Crystal record: Pt5NiCu6 (Immm)

The starting structure is a calculated one from the Alexandria database (agm006132049).

Method
Our DFT code relaxed the cell in PBEsol, with our DFT code's soft PAW datasets, plane waves to 420 eV, Gaussian smearing of 0.1 eV. That geometry also served for the hybrid HSE06 (our DFT code) and r2SCAN (VASP). A copy was also relaxed with the machine-learned potential PET-OMat-S.

Computing times, on virtual CPUs of a shared AMD EPYC server
Method | k-points | One run
PBEsol (our DFT code) | 9×9×9 | 2.9 min on 1 CPU
r2SCAN (VASP) | 9×9×9 | not given
mTASK (VASP) | 9×9×9 | not given
rMS-RPBEl (VASP) | 9×9×9 | not given
HSE06 (our DFT code) | 9×9×9 | 1.8 min on 16 CPUs
PET-OMat-S | n/a | under 1 s on 1 CPU
PBEsol+DMFT (w2dynamics) | 10×10×10 | not given
One run is the wall time to compute the 12-atom cell from scratch, at fixed geometry with those k-points, plus any analysis of its bands, orbitals and charges, which differs between methods. DMFT's k-points and times are for primitive cells, which can have fewer atoms, and one run covers its bands and all the iterations of its loop.

The properties listed below are for a state with no moment on Ni. HSE06 tends to make a metal's bands too wide and its moments too large, so a GGA is often nearer to measurement. The density of states is a broadened average over interpolated bands, and can be 20% or more from the value at the Fermi level itself. A review of the runs doubts the density of states from HSE06 (our DFT code), r2SCAN (VASP) and rMS-RPBEl (VASP), as a missing or small moment may come from starting with too little spin, or none.

Structure
The crystal is orthorhombic (Immm). Its primitive cell in extended XYZ format, in Å:
12
Lattice="3.7896 0 0 -1.8948 3.5959 5.6862 1.8948 -3.5959 5.6862" pbc="T T T"
Ni 0 0 0
Cu 0 1.811 5.686
Cu 3.79 -1.811 5.686
Cu 1.895 -1.812 7.558
Cu 1.895 1.812 3.814
Cu 1.895 1.812 7.558
Cu 1.895 -1.812 3.814
Pt 1.895 0 5.686
Pt 0 0 3.766
Pt 0 0 7.607
Pt 1.895 0 1.807
Pt 1.895 0 9.566

Properties
Property | Method and value
Formation energy (eV/atom) | PBEsol gives −0.087, PET-OMat-S gives −0.104
Volume per atom (Å³) | PBEsol gives 12.91, PET-OMat-S gives 13.44
Bulk modulus (GPa) | PBEsol gives 221, PET-OMat-S gives 184
Density of states within 0.4 eV of E_F (states/eV per atom) | PBEsol gives 1.19, HSE06 gives 0.46, r2SCAN gives 1.06
Shear modulus (GPa) | PBEsol gives 65, PET-OMat-S gives 56
Debye temperature from elasticity (K) | PBEsol gives 296, PET-OMat-S gives 277

It has no band gap in PBEsol, and the states at the Fermi level are mainly Pt d, Cu d and Ni d. It has none in HSE06 either. Dynamical mean-field theory (PBEsol+DMFT in w2dynamics; U = 8.5 eV and J = 0.93 eV on Ni d) describes the paramagnet at 600 K. Such results depend on U and J. The paramagnet is a Fermi liquid. It has a mass enhancement of 1.3 and no large unscreened d moment.

Stability
At 0 K, PBEsol finds no imaginary vibration at the zone centre.